Relaxed structures: HfRhCuAl

Films of HfRhCuAl with (110) faces were cut to different thicknesses. Each has the bulk's composition, and bare surfaces. The in-plane lattice was held at the bulk's, and all atoms relaxed.

HfRhCuAl (F-43m), relaxed in PBEsol (GPAW):
{"group": "F-43m", "cell": {"a": 6.223}, "sites": [["Al", "4b", 0, 0, 0.5], ["Cu", "4d", 0.25, 0.25, 0.75], ["Hf", "4a", 0, 0, 0], ["Rh", "4c", 0.25, 0.25, 0.25]]}

The (110) surface of HfRhCuAl (F-43m), 4.4 Å film, relaxed in r2SCAN (VASP):
8
Lattice="6.2271 0 0 0 4.4033 0 0 0 15.1933" pbc="T T F"
Hf 3.16 2.202 6.392
Cu 1.413 0 6.537
Al 6.172 2.202 6.655
Rh 4.823 0 6.754
Rh 1.71 2.202 8.44
Al 3.059 0 8.539
Cu 4.526 2.202 8.656
Hf 0.046 0 8.801

The (110) surface of HfRhCuAl (F-43m), 4.4 Å film, relaxed in PBEsol (GPAW):
8
Lattice="6.2231 0 0 0 4.4004 0 0 0 15.1933" pbc="T T F"
Hf 3.164 2.2 6.381
Cu 1.416 0 6.549
Al 6.17 2.2 6.641
Rh 4.808 0 6.751
Rh 1.696 2.2 8.443
Al 3.059 0 8.552
Cu 4.527 2.2 8.645
Hf 0.052 0 8.812

The (110) surface of HfRhCuAl (F-43m), 6.6 Å film, relaxed in r2SCAN (VASP):
12
Lattice="6.2271 0 0 0 4.4033 0 0 0 17.3865" pbc="T T F"
Hf 3.118 2.202 6.445
Cu 1.493 0 6.535
Rh 4.725 0 6.635
Al 6.164 2.202 6.574
Hf 0.021 0 8.693
Al 3.165 0 8.693
Rh 1.725 2.202 8.693
Cu 4.563 2.202 8.693
Rh 4.725 0 10.752
Al 6.164 2.202 10.813
Cu 1.493 0 10.851
Hf 3.118 2.202 10.942

The (110) surface of HfRhCuAl (F-43m), 6.6 Å film, relaxed in PBEsol (GPAW):
12
Lattice="6.2231 0 0 0 4.4004 0 0 0 17.3865" pbc="T T F"
Hf 3.114 2.2 6.443
Cu 1.486 0 6.519
Rh 4.718 0 6.633
Al 6.164 2.2 6.572
Hf 0.032 0 8.693
Al 3.164 0 8.693
Rh 1.731 2.2 8.693
Cu 4.56 2.2 8.693
Rh 4.718 0 10.753
Al 6.164 2.2 10.815
Cu 1.486 0 10.868
Hf 3.114 2.2 10.944

The (110) surface of HfRhCuAl (F-43m), 8.8 Å film, relaxed in r2SCAN (VASP):
16
Lattice="6.2271 0 0 0 4.4033 0 0 0 19.5798" pbc="T T F"
Hf 3.141 2.202 6.396
Cu 1.491 0 6.58
Rh 4.735 0 6.637
Al 6.178 2.202 6.551
Al 3.126 0 8.647
Rh 1.646 2.202 8.606
Cu 4.598 2.202 8.629
Hf 6.221 0 8.736
Hf 3.107 2.202 10.844
Al 0.013 2.202 10.932
Cu 1.485 0 10.951
Rh 4.759 0 10.974
Rh 1.622 2.202 12.942
Al 3.064 0 13.029
Cu 4.604 2.202 13
Hf 0.028 0 13.184

The (110) surface of HfRhCuAl (F-43m), 8.8 Å film, relaxed in PBEsol (GPAW):
16
Lattice="6.2231 0 0 0 4.4004 0 0 0 19.5798" pbc="T T F"
Hf 3.138 2.2 6.391
Al 6.173 2.2 6.547
Cu 1.491 0 6.582
Rh 4.725 0 6.638
Rh 1.645 2.2 8.602
Cu 4.597 2.2 8.621
Al 3.126 0 8.658
Hf 6.221 0 8.738
Hf 3.109 2.2 10.841
Al 0.015 2.2 10.922
Cu 1.485 0 10.958
Rh 4.756 0 10.978
Rh 1.613 2.2 12.941
Al 3.061 0 13.032
Cu 4.603 2.2 12.997
Hf 0.027 0 13.189
